Relaxed structures: La3Mg

Films of La3Mg with (111) faces were cut to different thicknesses. Each has the bulk's composition, and bare surfaces. The in-plane lattice was held at the bulk's, and all atoms relaxed.

The (111) surface of La3Mg (Pm-3m), 5.8 Å film, relaxed in PBEsol (Quantum ESPRESSO):
8
Lattice="7.1155 0 0 -3.5578 6.1622 0 0 0 15.9009" pbc="T T F"
La 0 2.131 6.556
La -1.712 5.097 6.556
La 1.712 5.097 6.556
Mg 3.558 2.054 6.661
Mg 0 4.108 9.24
La 1.846 1.066 9.345
La 5.27 1.066 9.345
La 3.558 4.031 9.345

The (111) surface of La3Mg (Pm-3m), 8.7 Å film, relaxed in PBEsol (Quantum ESPRESSO):
12
Lattice="7.1155 0 0 -3.5578 6.1622 0 0 0 18.8018" pbc="T T F"
La 0 2.097 6.532
La -1.741 5.113 6.532
La 1.741 5.113 6.532
Mg 3.558 2.054 6.616
La 1.779 1.027 9.401
La 5.337 1.027 9.401
Mg 0 4.108 9.401
La 3.558 4.108 9.401
Mg 0 0 12.186
La -1.741 3.103 12.27
La 1.741 3.103 12.27
La 0 6.119 12.27

The (111) surface of La3Mg (Pm-3m), 11.6 Å film, relaxed in PBEsol (Quantum ESPRESSO):
16
Lattice="7.1155 0 0 -3.5578 6.1622 0 0 0 21.7026" pbc="T T F"
La 0 2.123 6.526
La -1.719 5.101 6.526
La 1.719 5.101 6.526
Mg 3.558 2.054 6.624
Mg 0 4.108 9.339
La 1.788 1.032 9.375
La 5.327 1.032 9.375
La 3.558 4.097 9.375
La 3.558 0.011 12.327
La 1.788 3.076 12.327
La 5.327 3.076 12.327
Mg 0 0 12.364
Mg 3.558 2.054 15.078
La 0 1.985 15.177
La -1.838 5.17 15.177
La 1.838 5.17 15.177

The (111) surface of La3Mg (Pm-3m), 14.5 Å film, relaxed in PBEsol (Quantum ESPRESSO):
20
Lattice="7.1155 0 0 -3.5578 6.1622 0 0 0 24.6035" pbc="T T F"
La 0 2.125 6.513
La -1.718 5.1 6.513
La 1.718 5.1 6.513
Mg 3.558 2.054 6.611
Mg 0 4.108 9.341
La 1.782 1.029 9.367
La 5.333 1.029 9.367
La 3.558 4.104 9.367
Mg 0 0 12.302
La 3.558 0 12.302
La -1.779 3.081 12.302
La 1.779 3.081 12.302
La 0 2.058 15.237
La -1.775 5.133 15.237
La 1.775 5.133 15.237
Mg 3.558 2.054 15.262
Mg 0 4.108 17.993
La 1.84 1.062 18.09
La 5.276 1.062 18.09
La 3.558 4.038 18.09
